Relaxed structures: Zr2Ti3N5

In Zr2Ti3N5, one Zr atom in 8 was replaced by Hf, Ta or Bi. All runs used one cell of 40 atoms, in which the atoms and the lattice relaxed.

Hf substituting for Zr in Zr2Ti3N5 (R-3m), 1 in 8, relaxed in PBEsol:
{"group": "R3m", "cell": {"a": 6.152, "c": 37.636}, "sites": [["Hf", "3a", 0, 0, 0.7028], ["N", "3a", 0, 0, 0.0001], ["N", "3a", 0, 0, 0.198], ["N", "3a", 0, 0, 0.4059], ["N", "3a", 0, 0, 0.5941], ["N", "3a", 0, 0, 0.8019], ["N", "9b", 0.0004, 0.5002, 0.8018], ["N", "9b", 0.0036, 0.5018, 0.4055], ["N", "9b", 0.1667, 0.3334, 0.5314], ["N", "9b", 0.1669, 0.3337, 0.9274], ["N", "9b", 0.1683, 0.3367, 0.3338], ["Ti", "3a", 0, 0, 0.1035], ["Ti", "3a", 0, 0, 0.4999], ["Ti", "3a", 0, 0, 0.8964], ["Ti", "9b", 0.0003, 0.5002, 0.8964], ["Ti", "9b", 0.0005, 0.5002, 0.1037], ["Ti", "9b", 0.1668, 0.3337, 0.8332], ["Zr", "3a", 0, 0, 0.2974], ["Zr", "9b", 0.0001, 0.5, 0.7029], ["Zr", "9b", 0.1668, 0.3336, 0.6305]]}

Ta substituting for Zr in Zr2Ti3N5 (R-3m), 1 in 8, relaxed in PBEsol:
{"group": "R3m", "cell": {"a": 6.137, "c": 37.625}, "sites": [["N", "3a", 0, 0, 0.0001], ["N", "3a", 0, 0, 0.198], ["N", "3a", 0, 0, 0.4059], ["N", "3a", 0, 0, 0.5941], ["N", "3a", 0, 0, 0.8019], ["N", "9b", 0.0001, 0.5001, 0.198], ["N", "9b", 0.0006, 0.5003, 0.8016], ["N", "9b", 0.007, 0.5035, 0.4052], ["N", "9b", 0.1671, 0.3341, 0.9276], ["N", "9b", 0.1696, 0.3393, 0.3343], ["Ta", "3a", 0, 0, 0.7026], ["Ti", "3a", 0, 0, 0.1034], ["Ti", "3a", 0, 0, 0.4999], ["Ti", "3a", 0, 0, 0.8963], ["Ti", "9b", 0.0003, 0.5002, 0.8965], ["Ti", "9b", 0.1667, 0.3334, 0.8332], ["Ti", "9b", 0.1677, 0.3353, 0.4366], ["Zr", "3a", 0, 0, 0.2978], ["Zr", "9b", 0.0003, 0.5002, 0.2974], ["Zr", "9b", 0.0005, 0.5002, 0.7029]]}

Bi substituting for Zr in Zr2Ti3N5 (R-3m), 1 in 8, relaxed in PBEsol:
{"group": "R3m", "cell": {"a": 6.191, "c": 37.951}, "sites": [["Bi", "3a", 0, 0, 0.704], ["N", "3a", 0, 0, 0.1983], ["N", "3a", 0, 0, 0.4061], ["N", "3a", 0, 0, 0.5936], ["N", "3a", 0, 0, 0.8022], ["N", "3a", 0, 0, 0.9997], ["N", "9b", 0.0013, 0.5007, 0.5933], ["N", "9b", 0.0109, 0.5055, 0.9977], ["N", "9b", 0.1669, 0.3338, 0.5314], ["N", "9b", 0.167, 0.334, 0.1361], ["N", "9b", 0.1744, 0.3488, 0.7411], ["Ti", "3a", 0, 0, 0.106], ["Ti", "3a", 0, 0, 0.5001], ["Ti", "3a", 0, 0, 0.8965], ["Ti", "9b", 0.0113, 0.5057, 0.1049], ["Ti", "9b", 0.1668, 0.3336, 0.8336], ["Ti", "9b", 0.1669, 0.3337, 0.2293], ["Zr", "3a", 0, 0, 0.2945], ["Zr", "9b", 0.1673, 0.3347, 0.0359], ["Zr", "9b", 0.1679, 0.3359, 0.6296]]}
